Computed properties of KHTeO3 (P-1)

KHTeO3 was derived from KHSeO3 (P-1) by replacing Se by Te.

Method
r2SCAN: meta-GGA DFT (VASP), gave the structure
HSE06: hybrid DFT (VASP), at the r2SCAN geometry
PBEsol: plane-wave DFT (VASP), relaxed for itself

Computing times, on virtual CPUs of a shared Intel Xeon server
Method | k-points | One run
r2SCAN (VASP) | 6×5×5 | not given
r2SCAN (GPAW) | 6×5×5 | 12 min on 8 CPUs
PBEsol (VASP) | 6×5×5 | not given
SCAN (VASP) | 6×5×5 | not given
TM (VASP) | 6×5×5 | not given
HSE06 (VASP) | 3×3×3 | not given
HSEsol (VASP) | 3×3×3 | not given
HSE06+BSE (VASP) | 5×5×4 | not given
One run is the wall time to compute the 12-atom cell from scratch, at fixed geometry with those k-points, plus any analysis of its bands, orbitals and charges, which differs between methods. The time of a method with +BSE in its name includes its semilocal bands and screening, but not the run whose gap it borrows.

An atom moved by 1.1 Å as the cell relaxed, so its bonds may not be those that it was built with. The cell's proportions changed by 60% as it relaxed. Spin-orbit coupling is left out of the properties listed below, though the crystal holds Te.

Structure
The crystal is triclinic (P-1). Its primitive cell in POSCAR format:
KHTeO3
1.0
6.6214 0.4196 -0.694
0.3985 5.5575 -0.5739
-3.6278 -2.8738 6.0219
H O K Te
2 6 2 2
Direct
0.2537 0.9062 0.3486
0.7463 0.0938 0.6514
0.3145 0.9115 0.1742
0.6855 0.0885 0.8258
0.175 0.9092 0.4297
0.825 0.0908 0.5703
0.352 0.4847 0.7768
0.648 0.5153 0.2232
0.1062 0.3581 0.2896
0.8938 0.6419 0.7104
0.3929 0.1588 0.8007
0.6071 0.8412 0.1993

Stability
At 0 K, the machine-learned potential MACE-MPA-0 finds no imaginary vibration in a supercell of 48 atoms.

Properties
Property | r2SCAN | HSE06 | PBEsol
Band gap (eV) | 3.71 | 4.55 | 3.06
Formation energy (eV/atom) | −1.411 | n/a | −1.378
Volume per atom (Å³) | 16.45 | n/a | 16.03
Harmonic-mean electron mass (m_e) | 1.089 | n/a | 0.989

In r2SCAN the gap is indirect; the valence edge is mainly O p; the conduction edge is mainly Te p and O p. The machine-learned potential MACE-MPA-0 disagrees on the volume per atom, giving 18.23 Å³. Excitons were added by the Bethe-Salpeter equation (HSE06+BSE, in VASP), on PBEsol bands moved rigidly to the gap of HSE06. In tests, such excitons' binding energies lay up to 35% above those of published calculations. The ions are held still. In a polar crystal their screening weakens the real binding, at times severalfold if it is well under 1 eV. The equation's k-mesh and limited bands can put its refractive index 5% off, or 10% near the absorption edge. HSE06's gap is often 1 to 3 eV too narrow in a wide-gap crystal, and about 1 eV in a thin film, which puts the excitons too low by as much, and an index up to 15% too high. In HSE06+BSE, the lowest direct exciton's binding energy is 1.11 eV, the lowest bright exciton's energy is 3.87 eV and the mean refractive index at 589 nm is 1.91. The binding energy counts from the smallest direct gap, and that exciton is dark or weak.